Relaxed structures: WMo3S4Te4

One point defect at a time was put into WMo3S4Te4: S vacancy (site 1 of 4); Mo vacancy (site 2 of 3); Mo vacancy (site 3 of 3). The perfect cell has 24 atoms. Its lattice was held, and the atoms relaxed.

WMo3S4Te4 (Pm), relaxed in rev-vdW-DF2 (VASP):
{"group": "Pm", "cell": {"a": 5.762, "b": 3.345, "c": 13.571, "beta": 90.07}, "sites": [["Mo", "1a", 0.3342, 0, 0.7426], ["Mo", "1b", 0.168, 0.5, 0.2666], ["Mo", "1b", 0.8333, 0.5, 0.7436], ["S", "1a", 0.3323, 0, 0.3774], ["S", "1a", 0.666, 0, 0.8512], ["S", "1b", 0.1655, 0.5, 0.6351], ["S", "1b", 0.8344, 0.5, 0.3772], ["Te", "1a", 0.3338, 0, 0.126], ["Te", "1a", 0.6675, 0, 0.6002], ["Te", "1b", 0.1684, 0.5, 0.8849], ["Te", "1b", 0.8313, 0.5, 0.1262], ["W", "1a", 0.6653, 0, 0.2691]]}

A neutral S vacancy (site 1 of 4) in WMo3S4Te4 (Pm), 24-atom cell, relaxed in rev-vdW-DF2 (VASP):
23
Lattice="-5.7624 3.3452 -0.0032 5.7624 3.3452 0.0032 -0.0086 -3.3452 -13.5713" pbc="T T T"
Te 1.026 -1.673 -11.851
Te -1.868 -0.023 -11.804
Te 3.895 0.023 -11.801
Te 1.048 1.673 -11.813
Mo -0.851 -1.673 -9.912
W -3.793 0.049 -9.909
W 1.969 -0.049 -9.906
Mo -0.909 1.673 -9.915
S 1.022 1.673 -8.464
S -1.862 0.011 -8.439
S -1.862 3.334 -8.439
Te 1.847 -0.008 -5.451
Te 1.847 3.353 -5.451
S -1.019 1.673 -4.978
S 4.744 1.673 -4.969
Mo 0.897 1.673 -3.508
Mo -1.99 3.345 -3.519
Mo 3.773 3.346 -3.516
Mo 0.896 5.018 -3.498
S -3.9 3.347 -2.047
S 1.862 3.343 -2.043
Te -1.028 1.673 -1.586
Te -1.034 5.018 -1.582

A neutral Mo vacancy (site 2 of 3) in WMo3S4Te4 (Pm), 24-atom cell, spin-polarized, relaxed in rev-vdW-DF2 (VASP):
23
Lattice="-5.7624 3.3452 -0.0032 5.7624 3.3452 0.0032 -0.0086 -3.3452 -13.5713" pbc="T T T"
Te 1.401 1.673 -12.117
Te 1.078 -1.673 -11.726
Te 4.046 -0.122 -11.744
Te -1.717 0.122 -11.747
Mo -0.943 -1.673 -9.881
W -3.745 -0.115 -9.823
W 2.017 0.115 -9.82
S 0.673 1.673 -8.741
S -4.749 1.673 -8.473
S -1.978 -0.064 -8.377
S -1.978 3.409 -8.377
Te 1.836 0.01 -5.446
Te 1.836 3.335 -5.446
S -1.029 1.673 -4.966
S 4.731 1.673 -4.968
Mo 0.881 1.673 -3.493
Mo -1.999 3.344 -3.513
Mo 3.764 3.347 -3.51
Mo 0.885 5.018 -3.505
S -3.911 3.343 -2.046
S 1.851 3.347 -2.043
Te -1.041 1.673 -1.561
Te -1.04 5.018 -1.582

A neutral Mo vacancy (site 3 of 3) in WMo3S4Te4 (Pm), 24-atom cell, spin-polarized, relaxed in rev-vdW-DF2 (VASP):
23
Lattice="-5.7624 3.3452 -0.0032 5.7624 3.3452 0.0032 -0.0086 -3.3452 -13.5713" pbc="T T T"
Te 0.984 -1.673 -11.855
Te -1.905 0 -11.861
Te 0.984 1.673 -11.855
Te 3.851 0 -11.844
Mo -0.95 -1.671 -9.943
W -3.815 0 -9.915
W 1.939 0 -9.906
Mo -0.95 1.671 -9.943
S -1.896 0 -8.449
S -4.788 1.664 -8.444
S 0.975 1.681 -8.441
S -1.899 3.345 -8.444
Te 1.892 0 -5.474
Te 2.266 3.345 -5.268
S 4.821 1.639 -4.934
S -0.942 1.706 -4.937
Mo 0.931 1.681 -3.522
Mo -1.972 3.345 -3.539
Mo 0.931 5.009 -3.522
S -3.899 3.345 -2.073
S 1.654 3.345 -1.963
Te -1.075 1.545 -1.616
Te -1.075 5.145 -1.616
